Relaxed structures: RhPdCuAl

One point defect at a time was put into RhPdCuAl: Cu-on-Al antisite; Pd-on-Cu antisite; Cu-on-Rh antisite. The perfect cell has 32 atoms. Its lattice was held, and the atoms relaxed.

RhPdCuAl (F-43m), relaxed in PBEsol (our DFT code):
{"group": "F-43m", "cell": {"a": 5.936}, "sites": [["Al", "4c", 0.25, 0.25, 0.25], ["Cu", "4d", 0.25, 0.25, 0.75], ["Pd", "4b", 0, 0, 0.5], ["Rh", "4a", 0, 0, 0]]}

RhPdCuAl (F-43m), relaxed in N12 (VASP):
{"group": "F-43m", "cell": {"a": 5.959}, "sites": [["Al", "4c", 0.25, 0.25, 0.25], ["Cu", "4d", 0.25, 0.25, 0.75], ["Pd", "4b", 0, 0, 0.5], ["Rh", "4a", 0, 0, 0]]}

A neutral Cu-on-Al antisite in RhPdCuAl (F-43m), 32-atom cell, relaxed in r2SCAN (our DFT code):
{"group": "F-43m", "cell": {"a": 11.913}, "sites": [["Al", "4b", 0, 0, 0.5], ["Al", "24g", 0.0002, 0.25, 0.75], ["Cu", "4a", 0, 0, 0], ["Cu", "4c", 0.25, 0.25, 0.25], ["Cu", "4d", 0.25, 0.25, 0.75], ["Cu", "24f", 0, 0, 0.2477], ["Pd", "16e", 0.1246, 0.1246, 0.3754], ["Pd", "16e", 0.1255, 0.1255, 0.8745], ["Rh", "16e", 0.1246, 0.1246, 0.6246], ["Rh", "16e", 0.1263, 0.1263, 0.1263]]}

A neutral Cu-on-Al antisite in RhPdCuAl (F-43m), 32-atom cell, relaxed in PBEsol (our DFT code):
{"group": "F-43m", "cell": {"a": 11.872}, "sites": [["Al", "4b", 0, 0, 0.5], ["Al", "24g", 0.0003, 0.25, 0.75], ["Cu", "4a", 0, 0, 0], ["Cu", "4c", 0.25, 0.25, 0.25], ["Cu", "4d", 0.25, 0.25, 0.75], ["Cu", "24f", 0, 0, 0.2478], ["Pd", "16e", 0.1247, 0.1247, 0.3753], ["Pd", "16e", 0.1254, 0.1254, 0.8746], ["Rh", "16e", 0.1246, 0.1246, 0.6246], ["Rh", "16e", 0.1261, 0.1261, 0.1261]]}

A neutral Cu-on-Al antisite in RhPdCuAl (F-43m), 32-atom cell, relaxed in N12 (VASP):
{"group": "F-43m", "cell": {"a": 11.917}, "sites": [["Al", "4b", 0, 0, 0.5], ["Al", "24g", 0.0002, 0.25, 0.75], ["Cu", "4a", 0, 0, 0], ["Cu", "4c", 0.25, 0.25, 0.25], ["Cu", "4d", 0.25, 0.25, 0.75], ["Cu", "24f", 0, 0, 0.2473], ["Pd", "16e", 0.1245, 0.1245, 0.3755], ["Pd", "16e", 0.1257, 0.1257, 0.8743], ["Rh", "16e", 0.1246, 0.1246, 0.6246], ["Rh", "16e", 0.1267, 0.1267, 0.1267]]}

A neutral Pd-on-Cu antisite in RhPdCuAl (F-43m), 32-atom cell, relaxed in r2SCAN (our DFT code):
{"group": "F-43m", "cell": {"a": 11.913}, "sites": [["Al", "4a", 0, 0, 0], ["Al", "4b", 0, 0, 0.5], ["Al", "24g", 0.0015, 0.25, 0.75], ["Cu", "4c", 0.25, 0.25, 0.25], ["Cu", "24f", 0, 0, 0.2503], ["Pd", "4d", 0.25, 0.25, 0.75], ["Pd", "16e", 0.1217, 0.1217, 0.8783], ["Pd", "16e", 0.1256, 0.1256, 0.3744], ["Rh", "16e", 0.1225, 0.1225, 0.6225], ["Rh", "16e", 0.1258, 0.1258, 0.1258]]}

A neutral Pd-on-Cu antisite in RhPdCuAl (F-43m), 32-atom cell, relaxed in PBEsol (our DFT code):
{"group": "F-43m", "cell": {"a": 11.872}, "sites": [["Al", "4a", 0, 0, 0], ["Al", "4b", 0, 0, 0.5], ["Al", "24g", 0.0016, 0.25, 0.75], ["Cu", "4c", 0.25, 0.25, 0.25], ["Cu", "24f", 0, 0, 0.2503], ["Pd", "4d", 0.25, 0.25, 0.75], ["Pd", "16e", 0.1218, 0.1218, 0.8782], ["Pd", "16e", 0.1256, 0.1256, 0.3744], ["Rh", "16e", 0.1226, 0.1226, 0.6226], ["Rh", "16e", 0.1258, 0.1258, 0.1258]]}

A neutral Pd-on-Cu antisite in RhPdCuAl (F-43m), 32-atom cell, relaxed in N12 (VASP):
{"group": "F-43m", "cell": {"a": 11.917}, "sites": [["Al", "4a", 0, 0, 0], ["Al", "4b", 0, 0, 0.5], ["Al", "24g", 0.0019, 0.25, 0.75], ["Cu", "4c", 0.25, 0.25, 0.25], ["Cu", "24f", 0, 0, 0.2504], ["Pd", "4d", 0.25, 0.25, 0.75], ["Pd", "16e", 0.1217, 0.1217, 0.8783], ["Pd", "16e", 0.1257, 0.1257, 0.3743], ["Rh", "16e", 0.1227, 0.1227, 0.6227], ["Rh", "16e", 0.1259, 0.1259, 0.1259]]}

A neutral Cu-on-Rh antisite in RhPdCuAl (F-43m), 32-atom cell, relaxed in r2SCAN (our DFT code):
{"group": "F-43m", "cell": {"a": 11.913}, "sites": [["Al", "16e", 0.1251, 0.1251, 0.3749], ["Al", "16e", 0.1274, 0.1274, 0.8726], ["Cu", "4a", 0, 0, 0], ["Cu", "16e", 0.1227, 0.1227, 0.1227], ["Cu", "16e", 0.1247, 0.1247, 0.6247], ["Pd", "4c", 0.25, 0.25, 0.25], ["Pd", "4d", 0.25, 0.25, 0.75], ["Pd", "24f", 0, 0, 0.2481], ["Rh", "4b", 0, 0, 0.5], ["Rh", "24g", 0.0005, 0.25, 0.25]]}

A neutral Cu-on-Rh antisite in RhPdCuAl (F-43m), 32-atom cell, relaxed in PBEsol (our DFT code):
{"group": "F-43m", "cell": {"a": 11.872}, "sites": [["Al", "16e", 0.1251, 0.1251, 0.3749], ["Al", "16e", 0.1271, 0.1271, 0.8729], ["Cu", "4a", 0, 0, 0], ["Cu", "16e", 0.1227, 0.1227, 0.1227], ["Cu", "16e", 0.1247, 0.1247, 0.6247], ["Pd", "4c", 0.25, 0.25, 0.25], ["Pd", "4d", 0.25, 0.25, 0.75], ["Pd", "24f", 0, 0, 0.2484], ["Rh", "4b", 0, 0, 0.5], ["Rh", "24g", 0.0006, 0.25, 0.25]]}

A neutral Cu-on-Rh antisite in RhPdCuAl (F-43m), 32-atom cell, relaxed in N12 (VASP):
{"group": "F-43m", "cell": {"a": 11.917}, "sites": [["Al", "16e", 0.1252, 0.1252, 0.3748], ["Al", "16e", 0.1282, 0.1282, 0.8718], ["Cu", "4a", 0, 0, 0], ["Cu", "16e", 0.1222, 0.1222, 0.1222], ["Cu", "16e", 0.1246, 0.1246, 0.6246], ["Pd", "4c", 0.25, 0.25, 0.25], ["Pd", "4d", 0.25, 0.25, 0.75], ["Pd", "24f", 0, 0, 0.2481], ["Rh", "4b", 0, 0, 0.5], ["Rh", "24g", 0.0007, 0.25, 0.25]]}
